Rh3P3I5F (P31m)

Rh3P3I5F was built from RhPCl2 (P3m1) by replacing 83.3% of the Cl by I in an ordered pattern, then replacing Cl by F.

The geometry is from r2SCAN+D3(BJ) (our DFT code, 500 eV cutoff) under symmetry constraints. Values from the hybrid HSE06+D3(BJ) (VASP) and rVV10 (our DFT code) follow a separate relaxation.

Computing times, on virtual CPUs of a shared AMD EPYC server
Method | k-points | One run
r2SCAN+D3(BJ) (our DFT code) | 4×4×3 | 56 s on 1 CPU
rVV10 (our DFT code) | 4×4×3 | 45 s on 1 CPU
r2SCAN+D3(BJ)-ATM+SOC (our DFT code) | 4×4×3 | 79 s on 2 CPUs
HSE06+D3(BJ) (VASP) | 3×3×2 | not given
PBEsol+DMFT (w2dynamics) | 6×6×4 | not given
One run is the wall time to compute the 12-atom cell from scratch, at fixed geometry with those k-points, plus any analysis of its bands, orbitals and charges, which differs between methods. Semilocal runs correct the energies, forces and stresses of HSE06+D3(BJ) (VASP) for a coarse k-mesh, and a single run's time leaves them out. DMFT's k-points and times are for primitive cells, which can have fewer atoms, and one run covers its bands and all the iterations of its loop.

Spin-orbit coupling is left out of the properties listed below, though the crystal holds I. The formation energy's elemental references include the I2 molecule and orthorhombic P. HSE06+D3(BJ) (VASP): In tests on layered crystals, this functional made a layer's own lattice about 1% too small, and put the layers about 3% too close. The HSE06+D3(BJ) k-mesh is coarse, which can put its gap about 0.1 eV off.

Property | Method and value
Band gap (eV) | r2SCAN+D3(BJ) gives 0.24, HSE06+D3(BJ) gives 0.78, rVV10 gives 0.00
Formation energy (eV/atom) | r2SCAN+D3(BJ) gives −0.658, HSE06+D3(BJ) gives −0.750, rVV10 gives −0.643
Volume per atom (Å³) | r2SCAN+D3(BJ) gives 24.33, HSE06+D3(BJ) gives 23.00, rVV10 gives 25.18
Bulk modulus (GPa) | rVV10 gives 40
Harmonic-mean electron mass (m_e) | HSE06+D3(BJ) gives 0.424

The r2SCAN+D3(BJ) gap is so narrow that the bands may be crossed or inverted. Dynamical mean-field theory (PBEsol+DMFT in w2dynamics; U = 4.5 eV and J = 0.67 eV on Rh d; a static U of 12 eV on F p and 3 eV on I p and 2 eV on P p) describes the paramagnet at 600 K. Such results depend on U and J, and a gap is typically 0.6 eV off. The paramagnet is an insulator, whose states are 11% Rh d just below the gap and 49% just above. It has a gap of about 0.4 eV and no large unscreened d moment.

At 0 K, r2SCAN+D3(BJ) finds no imaginary vibration at the zone centre.

The crystal is trigonal (P31m). Its primitive cell in POSCAR format:
Rh3P3I5F
1.0
0 6.306 0
-5.4612 -3.153 0
0 0 8.4771
P I F Rh
3 5 1 3
Direct
0.3282 0 0.1115
0.6667 0.6615 0.1115
0.0052 0.3385 0.1115
0.3325 0 0.3939
0.6667 0.6658 0.3939
0.0008 0.3342 0.3939
0 0.6667 0.7811
0.3333 0.3333 0.7811
0.6667 0 0.869
0.994 0 0.9953
0.3393 0.6726 0.9953
0.6667 0.3274 0.9953